Monoclinic CaScAuSe3 from first principles

CaScAuSe3 was built from BaScAuTe3 (P21/m) by replacing Te by Se, then replacing Ba by Ca.

Method
VASP relaxed the cell in r2SCAN, with PBE PAW potentials (Ca_sv, Sc_sv, Se, Au), a 520 eV cutoff, Gaussian smearing of 0.1 eV. That geometry also served for the hybrid HSE06 (VASP). A copy was also relaxed with PBEsol (VASP) and the machine-learned potential PET-OMAD-S.

Computing times, on virtual CPUs of a shared Intel Xeon server
Method | k-points | One run
r2SCAN (VASP) | 4×8×4 | not given
r2SCAN (GPAW) | 4×8×4 | 26 min on 8 CPUs
PBEsol (VASP) | 4×8×4 | not given
MS1 (VASP) | 4×8×4 | not given
HSE06 (VASP) | 2×4×2 | not given
PET-OMAD-S | n/a | under 1 s on 1 CPU
One run is the wall time to compute the 12-atom cell from scratch, at fixed geometry with those k-points, plus any analysis of its bands, orbitals and charges, which differs between methods.

Structure
{"space_group": "P21/m (No. 11)", "abc_angstrom": [7.727, 3.943, 9.342], "angles": [90, 105.32, 90], "sites": [["Sc", "2e", 0.3193, 0.25, 0.8292], ["Se", "2e", 0.9232, 0.25, 0.1545], ["Se", "2e", 0.4243, 0.25, 0.1332], ["Se", "2e", 0.3228, 0.25, 0.5321], ["Ca", "2e", 0.2267, 0.75, 0.2689], ["Au", "2e", 0.1222, 0.75, 0.5769]]}

Properties
Property | r2SCAN | HSE06 | PBEsol | PET-OMAD-S
Band gap (eV) | 0.00 | 0.19 | 0.00 | n/a
Formation energy (eV/atom) | −1.539 | n/a | −1.368 | −1.371
Volume per atom (Å³) | 22.88 | n/a | 21.84 | 21.84
Bulk modulus (GPa) | n/a | n/a | n/a | 53

It has no band gap in r2SCAN.

Stability
At 0 K, PET-OMAD-S finds no imaginary vibration in a supercell of 24 atoms.